Relaxed structures: ScZrPSe

In ScZrPSe, every Sc atom was replaced by Y or Lu. Each began in the structure of ScZrPSe, and the atoms and the lattice relaxed within its symmetry.

ScZrPSe (R3m), relaxed in LDA (VASP):
{"group": "R3m", "cell": {"a": 3.644, "c": 19.438}, "sites": [["P", "3a", 0, 0, 0.5948], ["Sc", "3a", 0, 0, 0.0008], ["Se", "3a", 0, 0, 0.762], ["Zr", "3a", 0, 0, 0.188]]}

ScZrPSe (R3m), relaxed in SCAN+rVV10 (VASP):
{"group": "R3m", "cell": {"a": 3.709, "c": 19.687}, "sites": [["P", "3a", 0, 0, 0.4058], ["Sc", "3a", 0, 0, 0.0001], ["Se", "3a", 0, 0, 0.2373], ["Zr", "3a", 0, 0, 0.811]]}

ScZrPSe (R3m), relaxed in LAK (VASP):
{"group": "R3m", "cell": {"a": 3.764, "c": 19.857}, "sites": [["P", "3a", 0, 0, 0.5939], ["Sc", "3a", 0, 0, 0.9992], ["Se", "3a", 0, 0, 0.7629], ["Zr", "3a", 0, 0, 0.1897]]}

ScZrPSe (R3m), relaxed in rev-vdW-DF2 (CP2K):
{"group": "R3m", "cell": {"a": 3.704, "c": 19.757}, "sites": [["P", "3a", 0, 0, 0.4057], ["Sc", "3a", 0, 0, 0.9998], ["Se", "3a", 0, 0, 0.2374], ["Zr", "3a", 0, 0, 0.8114]]}

YZrPSe (R3m), relaxed in LDA (VASP):
{"group": "R3m", "cell": {"a": 3.747, "c": 20.039}, "sites": [["P", "3a", 0, 0, 0.5894], ["Se", "3a", 0, 0, 0.7667], ["Y", "3a", 0, 0, 0.0016], ["Zr", "3a", 0, 0, 0.1879]]}

YZrPSe (R3m), relaxed in SCAN+rVV10 (VASP):
{"group": "R3m", "cell": {"a": 3.818, "c": 20.237}, "sites": [["P", "3a", 0, 0, 0.5887], ["Se", "3a", 0, 0, 0.7669], ["Y", "3a", 0, 0, 0.0009], ["Zr", "3a", 0, 0, 0.1891]]}

YZrPSe (R3m), relaxed in LAK (VASP):
{"group": "R3m", "cell": {"a": 3.883, "c": 20.409}, "sites": [["P", "3a", 0, 0, 0.5882], ["Se", "3a", 0, 0, 0.767], ["Y", "3a", 0, 0, 0.0002], ["Zr", "3a", 0, 0, 0.1902]]}

YZrPSe (R3m), relaxed in rev-vdW-DF2 (CP2K):
{"group": "R3m", "cell": {"a": 3.808, "c": 20.35}, "sites": [["P", "3a", 0, 0, 0.589], ["Se", "3a", 0, 0, 0.767], ["Y", "3a", 0, 0, 0.0012], ["Zr", "3a", 0, 0, 0.1886]]}

LuZrPSe (R3m), relaxed in PBEsol (our DFT code):
{"group": "R3m", "cell": {"a": 3.715, "c": 19.98}, "sites": [["Lu", "3a", 0, 0, 0.9988], ["P", "3a", 0, 0, 0.4084], ["Se", "3a", 0, 0, 0.2354], ["Zr", "3a", 0, 0, 0.8117]]}

LuZrPSe (R3m), relaxed in LDA (VASP):
{"group": "R3m", "cell": {"a": 3.692, "c": 19.844}, "sites": [["Lu", "3a", 0, 0, 0.9985], ["P", "3a", 0, 0, 0.4082], ["Se", "3a", 0, 0, 0.2356], ["Zr", "3a", 0, 0, 0.812]]}

LuZrPSe (R3m), relaxed in SCAN+rVV10 (VASP):
{"group": "R3m", "cell": {"a": 3.748, "c": 20.028}, "sites": [["Lu", "3a", 0, 0, 0.0007], ["P", "3a", 0, 0, 0.5915], ["Se", "3a", 0, 0, 0.7645], ["Zr", "3a", 0, 0, 0.189]]}

LuZrPSe (R3m), relaxed in LAK (VASP):
{"group": "R3m", "cell": {"a": 3.824, "c": 20.194}, "sites": [["Lu", "3a", 0, 0, 0.0001], ["P", "3a", 0, 0, 0.5908], ["Se", "3a", 0, 0, 0.7646], ["Zr", "3a", 0, 0, 0.1902]]}

LuZrPSe (R3m), relaxed in rev-vdW-DF2 (CP2K):
{"group": "R3m", "cell": {"a": 3.749, "c": 20.129}, "sites": [["Lu", "3a", 0, 0, 0.0009], ["P", "3a", 0, 0, 0.5915], ["Se", "3a", 0, 0, 0.7647], ["Zr", "3a", 0, 0, 0.1886]]}

LuZrPSe (R3m), held on the lattice of ScZrPSe, relaxed in r2SCAN (our DFT code):
{"group": "R3m", "cell": {"a": 3.722, "c": 19.717}, "sites": [["Lu", "3a", 0, 0, 0.9988], ["P", "3a", 0, 0, 0.4085], ["Se", "3a", 0, 0, 0.2357], ["Zr", "3a", 0, 0, 0.8113]]}

LuZrPSe (R3m), held on the lattice of ScZrPSe, relaxed in PBEsol (our DFT code):
{"group": "R3m", "cell": {"a": 3.667, "c": 19.575}, "sites": [["Lu", "3a", 0, 0, 0.9983], ["P", "3a", 0, 0, 0.4081], ["Se", "3a", 0, 0, 0.2358], ["Zr", "3a", 0, 0, 0.8121]]}

LuZrPSe (R3m), held on the lattice of ScZrPSe, relaxed in LDA (VASP):
{"group": "R3m", "cell": {"a": 3.644, "c": 19.441}, "sites": [["Lu", "3a", 0, 0, 0.9981], ["P", "3a", 0, 0, 0.4079], ["Se", "3a", 0, 0, 0.236], ["Zr", "3a", 0, 0, 0.8124]]}

LuZrPSe (R3m), held on the lattice of ScZrPSe, relaxed in SCAN+rVV10 (VASP):
{"group": "R3m", "cell": {"a": 3.709, "c": 19.688}, "sites": [["Lu", "3a", 0, 0, 0.0016], ["P", "3a", 0, 0, 0.5917], ["Se", "3a", 0, 0, 0.764], ["Zr", "3a", 0, 0, 0.1885]]}

LuZrPSe (R3m), held on the lattice of ScZrPSe, relaxed in LAK (VASP):
{"group": "R3m", "cell": {"a": 3.764, "c": 19.858}, "sites": [["Lu", "3a", 0, 0, 0.0009], ["P", "3a", 0, 0, 0.5911], ["Se", "3a", 0, 0, 0.7642], ["Zr", "3a", 0, 0, 0.1895]]}

LuZrPSe (R3m), held on the lattice of ScZrPSe, relaxed in rev-vdW-DF2 (CP2K):
{"group": "R3m", "cell": {"a": 3.704, "c": 19.756}, "sites": [["Lu", "3a", 0, 0, 0.9987], ["P", "3a", 0, 0, 0.4083], ["Se", "3a", 0, 0, 0.2356], ["Zr", "3a", 0, 0, 0.8117]]}
